Relaxed structures: InGaNAs

One point defect at a time was put into InGaNAs: Ga vacancy; Ga-on-As antisite; Ga interstitial. The perfect cell has 36 atoms. Its lattice was held, and the atoms relaxed.

A neutral Ga vacancy in InGaNAs (P3m1), 36-atom cell, relaxed in PBEsol (VASP):
{"group": "R3m", "cell": {"a": 11.255, "c": 18.556}, "sites": [["As", "9b", 0.1764, 0.0882, 0.4099], ["As", "9b", 0.2209, 0.4418, 0.4053], ["As", "9b", 0.2218, 0.4437, 0.7383], ["Ga", "3a", 0, 0, 0.1258], ["Ga", "3a", 0, 0, 0.7935], ["Ga", "18c", 0.0085, 0.3396, 0.1264], ["In", "9b", 0.2141, 0.1071, 0.5949], ["In", "9b", 0.2211, 0.1105, 0.2669], ["In", "9b", 0.2215, 0.4429, 0.5955], ["N", "3a", 0, 0, 0.2294], ["N", "3a", 0, 0, 0.5682], ["N", "3a", 0, 0, 0.8976], ["N", "18c", 0.0001, 0.3346, 0.8975]]}

A neutral Ga-on-As antisite in InGaNAs (P3m1), 36-atom cell, relaxed in PBEsol (VASP):
{"group": "R3m", "cell": {"a": 11.255, "c": 18.556}, "sites": [["As", "3a", 0, 0, 0.6295], ["As", "3a", 0, 0, 0.9603], ["As", "18c", 0.0015, 0.33, 0.2946], ["Ga", "3a", 0, 0, 0.2879], ["Ga", "9b", 0.1089, 0.2177, 0.3539], ["Ga", "9b", 0.1104, 0.5552, 0.6797], ["Ga", "9b", 0.1109, 0.5554, 0.3491], ["In", "3a", 0, 0, 0.1513], ["In", "3a", 0, 0, 0.4877], ["In", "3a", 0, 0, 0.8187], ["In", "18c", 0.0006, 0.331, 0.1525], ["N", "9b", 0.109, 0.5545, 0.7837], ["N", "9b", 0.1094, 0.5547, 0.124], ["N", "9b", 0.1102, 0.5551, 0.4534]]}

A neutral Ga interstitial in InGaNAs (P3m1), 36-atom cell, relaxed in PBEsol (VASP):
{"group": "R3m", "cell": {"a": 11.255, "c": 18.556}, "sites": [["As", "9b", 0.0957, 0.5478, 0.8497], ["As", "9b", 0.1103, 0.2206, 0.8521], ["As", "9b", 0.1107, 0.2214, 0.516], ["Ga", "3a", 0, 0, 0.127], ["Ga", "9b", 0.21, 0.105, 0.5755], ["Ga", "9b", 0.2204, 0.4408, 0.5705], ["Ga", "9b", 0.2222, 0.1111, 0.2349], ["In", "9b", 0.1053, 0.5526, 0.7018], ["In", "9b", 0.1108, 0.2216, 0.3732], ["In", "9b", 0.111, 0.222, 0.7111], ["N", "9b", 0.2177, 0.1089, 0.3395], ["N", "9b", 0.2193, 0.4386, 0.6751], ["N", "9b", 0.2204, 0.1102, 0.679]]}
